CrNi3Se2S2 (Cmm2)

CrNi3Se2S2 was built from CoNi3Se4 (P-43m) by making a 1 + 1 superlattice of Se and S (001) planes (on the ordered crystal's own axes), then replacing Co by Cr.

The geometry is from PBEsol (our DFT code, 420 eV cutoff) under symmetry constraints. Values from the hybrid HISS (our DFT code), the machine-learned potential SevenNet-l3i5 and r2SCAN (VASP) follow a separate relaxation.

Computing times, on virtual CPUs of a shared AMD EPYC server
Method | k-points | One run
PBEsol (our DFT code) | 8×8×8 | 1.7 min on 1 CPU
MS1 (VASP) | 8×8×8 | not given
r2SCAN (VASP) | 8×8×8 | not given
HISS (our DFT code) | 7×7×7 | 94 s on 8 CPUs
SevenNet-l3i5 | n/a | under 1 s on 1 CPU
PBEsol+DMFT (w2dynamics) | 8×8×8 | not given
One run is the wall time to compute the 8-atom cell from scratch, at fixed geometry with those k-points, plus any analysis of its bands, orbitals and charges, which differs between methods. DMFT's k-points and times are for primitive cells, which can have fewer atoms, and one run covers its bands and all the iterations of its loop.

The properties listed below are for a state with no moment on Cr or Ni. The formation energy's elemental references include the S8 molecule. HISS tends to make a metal's bands too wide and its moments too large, so a GGA is often nearer to measurement. HISS is a doubly range-separated hybrid on PBE, with exact exchange only at middle range. The density of states is a broadened average over interpolated bands, and can be 20% or more from the value at the Fermi level itself.

Formation energy (eV/atom): PBEsol gives −0.492, SevenNet-l3i5 gives −0.437, r2SCAN gives −0.491
Volume per atom (Å³): PBEsol gives 17.71, HISS gives 18.05, SevenNet-l3i5 gives 17.85, r2SCAN gives 18.27
Bulk modulus (GPa): SevenNet-l3i5 gives 36
Density of states at E_F (states/eV per atom): PBEsol gives 1.02, HISS gives 0.46, r2SCAN gives 1.01
Highest phonon at Γ (cm⁻¹): PBEsol gives 448, SevenNet-l3i5 gives 413

It has no band gap in PBEsol. It has none in HISS either. The hybrid HSE06 in our DFT code has no result, as its electronic state failed the program's own checks. The hybrid HSE06 in the program VASP has no result, as it failed a test of convergence. Dynamical mean-field theory (PBEsol+DMFT in w2dynamics; U = 4.5 eV and J = 0.7 eV on Cr d; U = 8.5 eV and J = 0.93 eV on Ni d; a static U of 3 eV on S p and 3 eV on Se p) describes the paramagnet at 600 K. Such results depend on U and J, and some true Mott insulators stay metals. The paramagnet is a Fermi liquid. It has a mass enhancement of 1.5 and no large unscreened d moment.

At 0 K, PBEsol finds no imaginary vibration at the zone centre.

The crystal is orthorhombic (Cmm2). Its primitive cell in extended XYZ format, in Å:
8
Lattice="5.2126 -0.0351 0 -0.0351 5.2126 0 0 0 5.2143" pbc="T T T"
Cr 2.589 2.589 2.636
Ni 2.606 -0.018 2.492
Ni 2.589 2.589 0.046
Ni -0.018 2.606 2.492
S 3.813 3.813 1.369
S 1.364 1.364 1.369
Se 1.251 3.926 3.923
Se 3.926 1.251 3.923